Relaxed structures: AgCu2Al3In

In AgCu2Al3In, every Cu atom was replaced by Ru or Au. Each began in the structure of AgCu2Al3In, and the atoms and the lattice relaxed within its symmetry.

AgCu2Al3In (Amm2), unstable to distortion according to a learned potential, relaxed in r2SCAN:
{"group": "Amm2", "cell": {"a": 4.025, "b": 4.038, "c": 27.368}, "sites": [["Ag", "2a", 0, 0, 0.1491], ["Ag", "2b", 0.5, 0, 0.6502], ["Al", "2a", 0, 0, 0.5667], ["Al", "2a", 0, 0, 0.8674], ["Al", "2a", 0, 0, 0.9869], ["Al", "2b", 0.5, 0, 0.3674], ["Al", "2b", 0.5, 0, 0.4869], ["Al", "2b", 0.5, 0, 0.7794], ["Cu", "2a", 0, 0, 0.4274], ["Cu", "2a", 0, 0, 0.7181], ["Cu", "2b", 0.5, 0, 0.218], ["Cu", "2b", 0.5, 0, 0.9272], ["In", "2a", 0, 0, 0.2851], ["In", "2b", 0.5, 0, 0.0702]]}

AgCu2Al3In (Amm2), unstable to distortion according to a learned potential, relaxed in HSEsol:
{"group": "Amm2", "cell": {"a": 4.018, "b": 4.031, "c": 27.302}, "sites": [["Ag", "2a", 0, 0, 0.1487], ["Ag", "2b", 0.5, 0, 0.6496], ["Al", "2a", 0, 0, 0.5695], ["Al", "2a", 0, 0, 0.8669], ["Al", "2a", 0, 0, 0.9875], ["Al", "2b", 0.5, 0, 0.3669], ["Al", "2b", 0.5, 0, 0.4876], ["Al", "2b", 0.5, 0, 0.779], ["Cu", "2a", 0, 0, 0.4279], ["Cu", "2a", 0, 0, 0.7173], ["Cu", "2b", 0.5, 0, 0.2173], ["Cu", "2b", 0.5, 0, 0.9269], ["In", "2a", 0, 0, 0.2843], ["In", "2b", 0.5, 0, 0.0706]]}

AgCu2Al3In (Amm2), unstable to distortion according to a learned potential, relaxed in HSE06:
{"group": "Amm2", "cell": {"a": 4.054, "b": 4.051, "c": 27.808}, "sites": [["Ag", "2a", 0, 0, 0.8514], ["Ag", "2b", 0.5, 0, 0.3503], ["Al", "2a", 0, 0, 0.0127], ["Al", "2a", 0, 0, 0.133], ["Al", "2a", 0, 0, 0.4331], ["Al", "2b", 0.5, 0, 0.2198], ["Al", "2b", 0.5, 0, 0.5126], ["Al", "2b", 0.5, 0, 0.6332], ["Cu", "2a", 0, 0, 0.282], ["Cu", "2a", 0, 0, 0.5724], ["Cu", "2b", 0.5, 0, 0.0729], ["Cu", "2b", 0.5, 0, 0.782], ["In", "2a", 0, 0, 0.7148], ["In", "2b", 0.5, 0, 0.9296]]}

AgRu2Al3In (Amm2), relaxed in PBEsol:
{"group": "Amm2", "cell": {"a": 4.632, "b": 4.627, "c": 19.995}, "sites": [["Ag", "2a", 0, 0, 0.1407], ["Ag", "2b", 0.5, 0, 0.6412], ["Al", "2a", 0, 0, 0.5734], ["Al", "2a", 0, 0, 0.8592], ["Al", "2a", 0, 0, 0.9899], ["Al", "2b", 0.5, 0, 0.3591], ["Al", "2b", 0.5, 0, 0.4899], ["Al", "2b", 0.5, 0, 0.7793], ["In", "2a", 0, 0, 0.2868], ["In", "2b", 0.5, 0, 0.0712], ["Ru", "2a", 0, 0, 0.4312], ["Ru", "2a", 0, 0, 0.7254], ["Ru", "2b", 0.5, 0, 0.2268], ["Ru", "2b", 0.5, 0, 0.926]]}

AgRu2Al3In (Amm2), relaxed in HSE06:
{"group": "Amm2", "cell": {"a": 4.633, "b": 4.63, "c": 20.153}, "sites": [["Ag", "2a", 0, 0, 0.8586], ["Ag", "2b", 0.5, 0, 0.3583], ["Al", "2a", 0, 0, 0.0116], ["Al", "2a", 0, 0, 0.1412], ["Al", "2a", 0, 0, 0.4272], ["Al", "2b", 0.5, 0, 0.2214], ["Al", "2b", 0.5, 0, 0.5115], ["Al", "2b", 0.5, 0, 0.6412], ["In", "2a", 0, 0, 0.7132], ["In", "2b", 0.5, 0, 0.9289], ["Ru", "2a", 0, 0, 0.2724], ["Ru", "2a", 0, 0, 0.5694], ["Ru", "2b", 0.5, 0, 0.0736], ["Ru", "2b", 0.5, 0, 0.7714]]}

AgAu2Al3In (Amm2), unstable to distortion according to a learned potential, relaxed in PBEsol:
{"group": "Amm2", "cell": {"a": 4.278, "b": 4.099, "c": 28.088}, "sites": [["Ag", "2a", 0, 0, 0.8572], ["Ag", "2b", 0.5, 0, 0.357], ["Al", "2a", 0, 0, 0.0044], ["Al", "2a", 0, 0, 0.135], ["Al", "2a", 0, 0, 0.4262], ["Al", "2b", 0.5, 0, 0.2225], ["Al", "2b", 0.5, 0, 0.5076], ["Al", "2b", 0.5, 0, 0.6387], ["Au", "2a", 0, 0, 0.2839], ["Au", "2a", 0, 0, 0.5646], ["Au", "2b", 0.5, 0, 0.0784], ["Au", "2b", 0.5, 0, 0.7839], ["In", "2a", 0, 0, 0.7109], ["In", "2b", 0.5, 0, 0.9298]]}

AgAu2Al3In (Amm2), unstable to distortion according to a learned potential, relaxed in HSEsol:
{"group": "Amm2", "cell": {"a": 4.248, "b": 4.078, "c": 28.265}, "sites": [["Ag", "2a", 0, 0, 0.1428], ["Ag", "2b", 0.5, 0, 0.6432], ["Al", "2a", 0, 0, 0.5722], ["Al", "2a", 0, 0, 0.8647], ["Al", "2a", 0, 0, 0.9953], ["Al", "2b", 0.5, 0, 0.3613], ["Al", "2b", 0.5, 0, 0.4925], ["Al", "2b", 0.5, 0, 0.7786], ["Au", "2a", 0, 0, 0.4359], ["Au", "2a", 0, 0, 0.7164], ["Au", "2b", 0.5, 0, 0.2169], ["Au", "2b", 0.5, 0, 0.9211], ["In", "2a", 0, 0, 0.2893], ["In", "2b", 0.5, 0, 0.0697]]}

AgAu2Al3In (Amm2), unstable to distortion according to a learned potential, relaxed in HSE06:
{"group": "Amm2", "cell": {"a": 4.301, "b": 4.109, "c": 28.603}, "sites": [["Ag", "2a", 0, 0, 0.8572], ["Ag", "2b", 0.5, 0, 0.3567], ["Al", "2a", 0, 0, 0.0046], ["Al", "2a", 0, 0, 0.1346], ["Al", "2a", 0, 0, 0.429], ["Al", "2b", 0.5, 0, 0.2218], ["Al", "2b", 0.5, 0, 0.5081], ["Al", "2b", 0.5, 0, 0.6388], ["Au", "2a", 0, 0, 0.2829], ["Au", "2a", 0, 0, 0.5631], ["Au", "2b", 0.5, 0, 0.0799], ["Au", "2b", 0.5, 0, 0.7826], ["In", "2a", 0, 0, 0.7098], ["In", "2b", 0.5, 0, 0.9309]]}

AgAu2Al3In (Amm2), held on the lattice of AgCu2Al3In, relaxed in r2SCAN:
{"group": "Amm2", "cell": {"a": 4.024, "b": 4.038, "c": 27.37}, "sites": [["Ag", "2a", 0, 0, 0.1413], ["Ag", "2b", 0.5, 0, 0.6414], ["Al", "2a", 0, 0, 0.5683], ["Al", "2a", 0, 0, 0.862], ["Al", "2a", 0, 0, 0.9948], ["Al", "2b", 0.5, 0, 0.3621], ["Al", "2b", 0.5, 0, 0.4948], ["Al", "2b", 0.5, 0, 0.7854], ["Au", "2a", 0, 0, 0.4288], ["Au", "2a", 0, 0, 0.7168], ["Au", "2b", 0.5, 0, 0.2172], ["Au", "2b", 0.5, 0, 0.9282], ["In", "2a", 0, 0, 0.2896], ["In", "2b", 0.5, 0, 0.0693]]}

AgAu2Al3In (Amm2), held on the lattice of AgCu2Al3In, relaxed in PBEsol:
{"group": "Amm2", "cell": {"a": 4.028, "b": 4.024, "c": 27.228}, "sites": [["Ag", "2a", 0, 0, 0.8585], ["Ag", "2b", 0.5, 0, 0.3584], ["Al", "2a", 0, 0, 0.0049], ["Al", "2a", 0, 0, 0.138], ["Al", "2a", 0, 0, 0.4297], ["Al", "2b", 0.5, 0, 0.2161], ["Al", "2b", 0.5, 0, 0.5049], ["Al", "2b", 0.5, 0, 0.638], ["Au", "2a", 0, 0, 0.2839], ["Au", "2a", 0, 0, 0.5699], ["Au", "2b", 0.5, 0, 0.073], ["Au", "2b", 0.5, 0, 0.7834], ["In", "2a", 0, 0, 0.7108], ["In", "2b", 0.5, 0, 0.9304]]}

AgAu2Al3In (Amm2), held on the lattice of AgCu2Al3In, relaxed in HSE06:
{"group": "Amm2", "cell": {"a": 4.054, "b": 4.054, "c": 27.796}, "sites": [["Ag", "2a", 0, 0, 0.8583], ["Ag", "2b", 0.5, 0, 0.3581], ["Al", "2a", 0, 0, 0.0055], ["Al", "2a", 0, 0, 0.1377], ["Al", "2a", 0, 0, 0.4317], ["Al", "2b", 0.5, 0, 0.2152], ["Al", "2b", 0.5, 0, 0.5056], ["Al", "2b", 0.5, 0, 0.6377], ["Au", "2a", 0, 0, 0.2832], ["Au", "2a", 0, 0, 0.5696], ["Au", "2b", 0.5, 0, 0.0734], ["Au", "2b", 0.5, 0, 0.7826], ["In", "2a", 0, 0, 0.7104], ["In", "2b", 0.5, 0, 0.931]]}
